Triclinic Sr4Ca6Pd3Ir from first principles

This crystal was built from Sr2Ca3Pt2 (C2/m) by replacing Pt by Ir, then replacing 75% of the Ir by Pd in an ordered pattern.

How was it computed?
Structure relaxed by r2SCAN in our DFT code. Also run on that structure: the hybrid HSE06 (our DFT code). Relaxed separately: PBEsol (our DFT code).

Computing times, on virtual CPUs of a shared AMD EPYC server
Method | k-points | One run
r2SCAN (our DFT code) | 5×4×4 | 2.3 min on 2 CPUs
r2SCAN (VASP) | 5×4×4 | not given
PBEsol (our DFT code) | 5×4×4 | 2.5 min on 1 CPU
r2SCAN+D3(BJ)+SOC (our DFT code) | 5×4×4 | 2.4 min on 6 CPUs
HSE06 (our DFT code) | 5×4×4 | 1.8 min on 8 CPUs
One run is the wall time to compute the 14-atom cell from scratch, at fixed geometry with those k-points, plus any analysis of its bands, orbitals and charges, which differs between methods.

HSE06 tends to make a metal's bands too wide and its moments too large, so a GGA is often nearer to measurement. The density of states is a broadened average over interpolated bands, and can be 20% or more from the value at the Fermi level itself.

Where are the atoms?
The crystal is triclinic (P1). Its primitive cell in POSCAR format:
Sr4Ca6Pd3Ir
1.0
-6.3728 2.1114 0.043
-0.0012 8.4432 0.0006
-2.6708 -2.111 -8.2717
Ca Sr Pd Ir
6 4 3 1
Direct
0.9985 0.0144 0.9954
0.9962 0.4843 0.9942
0.1667 0.8637 0.5763
0.1645 0.342 0.5767
0.8278 0.1517 0.4357
0.8368 0.6484 0.4285
0.5338 0.07 0.8012
0.5228 0.5663 0.802
0.4851 0.9261 0.1947
0.4743 0.4319 0.1969
0.0994 0.7817 0.219
0.1087 0.2778 0.2276
0.9023 0.7182 0.7774
0.8833 0.2235 0.7745

What does the calculation predict?
Method | Formation energy (eV/atom) | Volume per atom (Å³) | Density of states within 0.4 eV of E_F (states/eV per atom)
r2SCAN | −0.399 | 31.86 | 0.48
HSE06 | n/a | n/a | 0.41
PBEsol | −0.373 | 30.29 | 0.49

It has no band gap in r2SCAN. It has none in HSE06 either.

What is known of its stability?
At 0 K, the machine-learned potential PET-MAD-S 1.6 finds no imaginary vibration in a supercell of 28 atoms. Its r2SCAN energy of mixing from Sr2Ca3Ir2 and Sr2Ca3Pd2 in the C2/m structure is −10 meV/atom.